Relaxed structures: RbLiMoO4

In RbLiMoO4, a fraction x of the Rb atoms was replaced by Cs. Every composition used one cell of 14 atoms with 2 of these sites, and the atoms and the lattice relaxed.

CsRbLi2Mo2O8 (P3), relaxed in PBEsol:
{"group": "P3", "cell": {"a": 5.586, "c": 9.597}, "sites": [["Cs", "1a", 0, 0, 0.0096], ["Li", "1b", "1/3", "2/3", 0.1801], ["Li", "1c", "2/3", "1/3", 0.6803], ["Mo", "1b", "1/3", "2/3", 0.7914], ["Mo", "1c", "2/3", "1/3", 0.2973], ["O", "1b", "1/3", "2/3", 0.9759], ["O", "1c", "2/3", "1/3", 0.4815], ["O", "3d", 0.0233, 0.3774, 0.7326], ["O", "3d", 0.3822, 0.3621, 0.2383], ["Rb", "1a", 0, 0, 0.5167]]}

CsRbLi2Mo2O8 (P3), relaxed in r2SCAN:
{"group": "P3", "cell": {"a": 5.596, "c": 9.627}, "sites": [["Cs", "1a", 0, 0, 0.0083], ["Li", "1b", "1/3", "2/3", 0.1798], ["Li", "1c", "2/3", "1/3", 0.6799], ["Mo", "1b", "1/3", "2/3", 0.7913], ["Mo", "1c", "2/3", "1/3", 0.2982], ["O", "1b", "1/3", "2/3", 0.9752], ["O", "1c", "2/3", "1/3", 0.4816], ["O", "3d", 0.0229, 0.3795, 0.7328], ["O", "3d", 0.3844, 0.365, 0.2396], ["Rb", "1a", 0, 0, 0.5141]]}

CsLiMoO4 (P63), relaxed in HSE06:
{"group": "P6_3", "cell": {"a": 5.733, "c": 9.701}, "sites": [["Cs", "2a", 0, 0, 0.0161], ["Li", "2b", "1/3", "2/3", 0.1786], ["Mo", "2b", "1/3", "2/3", 0.7945], ["O", "2b", "1/3", "2/3", 0.9756], ["O", "6c", 0.023, 0.4032, 0.736]]}

CsLiMoO4 (P63), relaxed in PBEsol:
{"group": "P6_3", "cell": {"a": 5.65, "c": 9.649}, "sites": [["Cs", "2a", 0, 0, 0.0111], ["Li", "2b", "1/3", "2/3", 0.1799], ["Mo", "2b", "1/3", "2/3", 0.7949], ["O", "2b", "1/3", "2/3", 0.9784], ["O", "6c", 0.0213, 0.3884, 0.7362]]}

CsLiMoO4 (P63), relaxed in r2SCAN:
{"group": "P6_3", "cell": {"a": 5.678, "c": 9.68}, "sites": [["Cs", "2a", 0, 0, 0.0102], ["Li", "2b", "1/3", "2/3", 0.1795], ["Mo", "2b", "1/3", "2/3", 0.7951], ["O", "2b", "1/3", "2/3", 0.9779], ["O", "6c", 0.0208, 0.3931, 0.7367]]}
